Crystal record: HfTi7N8 (C2/m)

The starting structure is that of TiN (Fm-3m), with 1/8 of the Ti replaced by Hf in one ordered arrangement.

VASP relaxed the cell in r2SCAN, with PBE PAW potentials (N, Ti_sv, Hf_pv), a 520 eV cutoff, Gaussian smearing of 0.1 eV. A copy was also relaxed with the machine-learned potential MACE-MPA-0.

Computing times, on virtual CPUs of a shared Intel Xeon server
Method | k-points | One run
r2SCAN (VASP) | 11×6×11 | 6.1 min on 16 CPUs
MACE-MPA-0 | n/a | under 1 s on 1 CPU
One run is the wall time to compute the 16-atom cell from scratch, at fixed geometry with those k-points, plus any analysis of its bands, orbitals and charges, which differs between methods.

The density of states is a broadened average over interpolated bands, and can be 20% or more from the value at the Fermi level itself. The k-mesh alone can make changes of about 3% in the density of states, so its trend here is hardly resolved.

Formation energy (eV/atom): r2SCAN gives −1.968, MACE-MPA-0 gives −1.775
Bulk modulus (GPa): MACE-MPA-0 gives 250
Density of states within 0.4 eV of E_F (states/eV per atom): r2SCAN gives 0.41

At 0 K, MACE-MPA-0 finds no imaginary vibration in a supercell of 64 atoms.

The crystal is monoclinic (C2/m). Its primitive cell in POSCAR format:
HfTi7N8
1.0
0 3.031 0
-0.4648 0 5.2229
9.9126 -1.5155 -0.0071
N Ti Hf
8 7 1
Direct
0.5642 0.1839 0.1283
0.0653 0.6921 0.1307
0.4358 0.8161 0.8717
0.8114 0.9368 0.6227
0.1886 0.0632 0.3773
0.9347 0.3079 0.8693
0.3116 0.4381 0.6233
0.6884 0.5619 0.3767
0.6265 0.8798 0.2531
0.1279 0.3713 0.2558
0.8721 0.6287 0.7442
0.2496 0.7513 0.4991
0 0 0
0.3735 0.1202 0.7469
0.7504 0.2487 0.5009
0.5 0.5 0